Relaxed structures: YAgSe2

In YAgSe2, every Y atom was replaced by In, Lu or Bi. Each began in the structure of YAgSe2, and the atoms and the lattice relaxed within its symmetry.

InAgSe2 (P-421m), relaxed in r2SCAN (VASP):
{"group": "P-42_1m", "cell": {"a": 6.899, "c": 3.997}, "sites": [["Ag", "2a", 0, 0, 0], ["In", "2c", 0, 0.5, 0.7506], ["Se", "4e", 0.1903, 0.6903, 0.2549]]}

LuAgSe2 (P-421m), relaxed in r2SCAN (VASP):
{"group": "P-42_1m", "cell": {"a": 6.702, "c": 4.193}, "sites": [["Ag", "2a", 0, 0, 0], ["Lu", "2c", 0, 0.5, 0.788], ["Se", "4e", 0.201, 0.701, 0.2812]]}

BiAgSe2 (P-421m), relaxed in PBEsol (VASP):
{"group": "P-42_1m", "cell": {"a": 6.842, "c": 4.432}, "sites": [["Ag", "2a", 0, 0, 0], ["Bi", "2c", 0, 0.5, 0.6981], ["Se", "4e", 0.2009, 0.7009, 0.2359]]}

BiAgSe2 (P-421m), relaxed in r2SCAN (VASP):
{"group": "P-42_1m", "cell": {"a": 6.914, "c": 4.513}, "sites": [["Ag", "2a", 0, 0, 0], ["Bi", "2c", 0, 0.5, 0.6757], ["Se", "4e", 0.2018, 0.7018, 0.238]]}

InAgSe2 (P-421m), held on the lattice of YAgSe2, relaxed in PBEsol (VASP):
{"group": "P-42_1m", "cell": {"a": 6.623, "c": 4.28}, "sites": [["Ag", "2a", 0, 0, 0], ["In", "2c", 0, 0.5, 0.7486], ["Se", "4e", 0.1934, 0.6934, 0.2586]]}

InAgSe2 (P-421m), held on the lattice of YAgSe2, relaxed in r2SCAN (VASP):
{"group": "P-42_1m", "cell": {"a": 6.778, "c": 4.283}, "sites": [["Ag", "2a", 0, 0, 0], ["In", "2c", 0, 0.5, 0.7431], ["Se", "4e", 0.1908, 0.6908, 0.2533]]}
